Relaxed structures: Sn2Ge11Si

In Sn2Ge11Si, every Ge atom was replaced by C or Pb. Each began in the structure of Sn2Ge11Si, and the atoms and the lattice relaxed within its symmetry.

Sn2Ge11Si (R3m), relaxed in PBEsol (VASP):
{"group": "R3m", "cell": {"a": 4.071, "c": 70.764}, "sites": [["Ge", "3a", 0, 0, 0.1454], ["Ge", "3a", 0, 0, 0.1803], ["Ge", "3a", 0, 0, 0.2818], ["Ge", "3a", 0, 0, 0.3167], ["Ge", "3a", 0, 0, 0.4327], ["Ge", "3a", 0, 0, 0.4676], ["Ge", "3a", 0, 0, 0.5707], ["Ge", "3a", 0, 0, 0.7549], ["Ge", "3a", 0, 0, 0.8581], ["Ge", "3a", 0, 0, 0.8929], ["Ge", "3a", 0, 0, 0.9946], ["Si", "3a", 0, 0, 0.6047], ["Sn", "3a", 0, 0, 0.0318], ["Sn", "3a", 0, 0, 0.7177]]}

Sn2C11Si (R3m), unstable to distortion according to a learned potential, relaxed in PBEsol (VASP):
{"group": "R3m", "cell": {"a": 2.71, "c": 58.236}, "sites": [["C", "3a", 0, 0, 0.1565], ["C", "3a", 0, 0, 0.1829], ["C", "3a", 0, 0, 0.2727], ["C", "3a", 0, 0, 0.2992], ["C", "3a", 0, 0, 0.4546], ["C", "3a", 0, 0, 0.4812], ["C", "3a", 0, 0, 0.5598], ["C", "3a", 0, 0, 0.7801], ["C", "3a", 0, 0, 0.8582], ["C", "3a", 0, 0, 0.8846], ["C", "3a", 0, 0, 0.9739], ["Si", "3a", 0, 0, 0.5926], ["Sn", "3a", 0, 0, 0.0133], ["Sn", "3a", 0, 0, 0.7404]]}

Sn2Pb11Si (R3m), unstable to distortion according to a learned potential, relaxed in PBEsol (VASP):
{"group": "R3m", "cell": {"a": 4.762, "c": 82.397}, "sites": [["Pb", "3a", 0, 0, 0.0005], ["Pb", "3a", 0, 0, 0.1044], ["Pb", "3a", 0, 0, 0.1404], ["Pb", "3a", 0, 0, 0.2525], ["Pb", "3a", 0, 0, 0.4241], ["Pb", "3a", 0, 0, 0.5365], ["Pb", "3a", 0, 0, 0.5725], ["Pb", "3a", 0, 0, 0.6806], ["Pb", "3a", 0, 0, 0.7171], ["Pb", "3a", 0, 0, 0.8204], ["Pb", "3a", 0, 0, 0.8565], ["Si", "3a", 0, 0, 0.3916], ["Sn", "3a", 0, 0, 0.2879], ["Sn", "3a", 0, 0, 0.9651]]}
